Computed properties of Nb3IrPt2 (P4/mmm)

The starting structure is a calculated one from the Alexandria database (agm005772971).

Our DFT code relaxed the cell in r2SCAN, with our DFT code's soft PAW datasets, plane waves to 500 eV, Gaussian smearing of 0.1 eV. That geometry also served for the hybrid HSE06 (our DFT code). A copy was also relaxed with PBEsol (our DFT code) and the machine-learned potential PET-OMAD-S.

Computing times, on virtual CPUs of a shared AMD EPYC server
Method | k-points | One run
r2SCAN (our DFT code) | 14×14×3 | 50 s on 1 CPU
r2SCAN (VASP) | 14×14×3 | not given
PBEsol (our DFT code) | 14×14×3 | 30 s on 1 CPU
r2SCAN+SOC (our DFT code) | 14×14×3 | 80 s on 2 CPUs
r2SCAN-L (VASP) | 14×14×3 | not given
HISS (our DFT code) | 13×13×3 | 47 s on 6 CPUs
HSE06 (our DFT code) | 13×13×3 | 56 s on 6 CPUs
PET-OMAD-S | n/a | under 1 s on 1 CPU
One run is the wall time to compute the 6-atom cell from scratch, at fixed geometry with those k-points, plus any analysis of its bands, orbitals and charges, which differs between methods.

HSE06 tends to make a metal's bands too wide and its moments too large, so a GGA is often nearer to measurement. The density of states is a broadened average over interpolated bands, and can be 20% or more from the value at the Fermi level itself.

data_Nb3IrPt2
_symmetry_space_group_name_H-M 'P4/mmm'
_symmetry_Int_Tables_number 123
_cell_length_a 2.821
_cell_length_b 2.821
_cell_length_c 12.104
_cell_angle_alpha 90
_cell_angle_beta 90
_cell_angle_gamma 90
loop_
_atom_site_label
_atom_site_fract_x
_atom_site_fract_y
_atom_site_fract_z
Nb1 0 0 0
Nb2 0 0 0.3401
Ir1 0.5 0.5 0.5
Pt1 0.5 0.5 0.1674

At 0 K, PBEsol finds no imaginary vibration at the zone centre.

Property | r2SCAN | HSE06 | PBEsol | PET-OMAD-S
Formation energy (eV/atom) | −0.683 | n/a | −0.643 | −0.615
Volume per atom (Å³) | 16.05 | n/a | 15.75 | 15.74
Bulk modulus (GPa) | n/a | n/a | 264 | 230
Density of states at E_F (states/eV per atom) | 0.63 | 0.51 | 0.66 | n/a
Shear modulus (GPa) | n/a | n/a | 128 | 110
Debye temperature from elasticity (K) | n/a | n/a | 386 | 357
Highest phonon at Γ (cm⁻¹) | n/a | n/a | 231 | 223

It has no band gap in r2SCAN. It has none in HISS or HSE06 either.